Relaxed structures: NbWGeSi3

Superlattices of NbWGeSi3 and TaWGeSi3 were built with (010) interfaces. Each has n planes of Nb and then n of Ta, and n was varied. Indices refer to the conventional cell of the ordered crystal (Cm). Each stands free: its atoms and lattice relaxed, so the two kinds of layer share one in-plane lattice. The two pure crystals are given unstrained, in the same structure.

TaNbW2Ge2Si6 (Pm), 1 + 1 superlattice, relaxed in PBEsol (Quantum ESPRESSO):
{"group": "Pm", "cell": {"a": 6.523, "b": 3.249, "c": 8.679, "beta": 111.88}, "sites": [["Ge", "1a", 0.8318, 0, 0.6673], ["Ge", "1b", 0.8313, 0.5, 0.1679], ["Nb", "1b", 0.0022, 0.5, 0.4993], ["Si", "1a", 0.1769, 0, 0.3357], ["Si", "1a", 0.3347, 0, 0.6649], ["Si", "1a", 0.6588, 0, 0.3346], ["Si", "1b", 0.1774, 0.5, 0.8354], ["Si", "1b", 0.3356, 0.5, 0.1655], ["Si", "1b", 0.6581, 0.5, 0.8341], ["Ta", "1a", 0.0024, 0, 0.9992], ["W", "1a", 0.4955, 0, 0.9981], ["W", "1b", 0.4955, 0.5, 0.4981]]}

TaNbW2Ge2Si6 (Pc), 2 + 2 superlattice, relaxed in PBEsol (Quantum ESPRESSO):
{"group": "Pc", "cell": {"a": 6.525, "b": 6.497, "c": 8.68, "beta": 111.89}, "sites": [["Ge", "2a", 0.8314, 0.3748, 0.1674], ["Ge", "2a", 0.8315, 0.1248, 0.6677], ["Nb", "2a", 0.0022, 0.125, 0.9993], ["Si", "2a", 0.1771, 0.3747, 0.8355], ["Si", "2a", 0.1772, 0.1247, 0.3356], ["Si", "2a", 0.3351, 0.1246, 0.6651], ["Si", "2a", 0.3352, 0.3746, 0.1654], ["Si", "2a", 0.6583, 0.3748, 0.8342], ["Si", "2a", 0.6586, 0.1248, 0.3346], ["Ta", "2a", 0.0025, 0.375, 0.4992], ["W", "2a", 0.4954, 0.375, 0.4981], ["W", "2a", 0.4955, 0.125, 0.9981]]}
